Relaxed structures: TaSiC2

Biaxial strain was applied to TaSiC2 in the (0001) plane. Positive strain is tensile. Indices refer to the conventional cell of the ordered crystal (P3m1). The atoms and the rest of the lattice relaxed, so that the only stress is the imposed one.

TaSiC2 (P3m1), -0.5% biaxial strain in the (0001) plane, relaxed in PBEsol (GPAW):
{"group": "P3m1", "cell": {"a": 3.185, "c": 10.974}, "sites": [["C", "1a", 0, 0, 0.2523], ["C", "1b", "1/3", "2/3", 0.7508], ["C", "1c", "2/3", "1/3", 0.0258], ["C", "1c", "2/3", "1/3", 0.4786], ["Si", "1a", 0, 0, 0.4288], ["Si", "1c", "2/3", "1/3", 0.2002], ["Ta", "1b", "1/3", "2/3", 0.9402], ["Ta", "1c", "2/3", "1/3", 0.6754]]}

TaSiC2 (P3m1), -1% biaxial strain in the (0001) plane, relaxed in PBEsol (GPAW):
{"group": "P3m1", "cell": {"a": 3.169, "c": 11.009}, "sites": [["C", "1a", 0, 0, 0.2524], ["C", "1b", "1/3", "2/3", 0.7513], ["C", "1c", "2/3", "1/3", 0.0266], ["C", "1c", "2/3", "1/3", 0.4785], ["Si", "1a", 0, 0, 0.4284], ["Si", "1c", "2/3", "1/3", 0.2002], ["Ta", "1b", "1/3", "2/3", 0.94], ["Ta", "1c", "2/3", "1/3", 0.6746]]}

TaSiC2 (P3m1), -1.5% biaxial strain in the (0001) plane, relaxed in PBEsol (GPAW):
{"group": "P3m1", "cell": {"a": 3.153, "c": 11.045}, "sites": [["C", "1a", 0, 0, 0.2526], ["C", "1b", "1/3", "2/3", 0.7519], ["C", "1c", "2/3", "1/3", 0.0273], ["C", "1c", "2/3", "1/3", 0.4783], ["Si", "1a", 0, 0, 0.4279], ["Si", "1c", "2/3", "1/3", 0.2002], ["Ta", "1b", "1/3", "2/3", 0.9399], ["Ta", "1c", "2/3", "1/3", 0.6739]]}

TaSiC2 (P3m1), -1.5% biaxial strain in the (0001) plane, other dimensions held, relaxed in PBEsol (GPAW):
{"group": "P3m1", "cell": {"a": 3.153, "c": 10.939}, "sites": [["C", "1a", 0, 0, 0.2525], ["C", "1b", "1/3", "2/3", 0.7514], ["C", "1c", "2/3", "1/3", 0.0271], ["C", "1c", "2/3", "1/3", 0.4779], ["Si", "1a", 0, 0, 0.4283], ["Si", "1c", "2/3", "1/3", 0.2006], ["Ta", "1b", "1/3", "2/3", 0.9401], ["Ta", "1c", "2/3", "1/3", 0.6741]]}
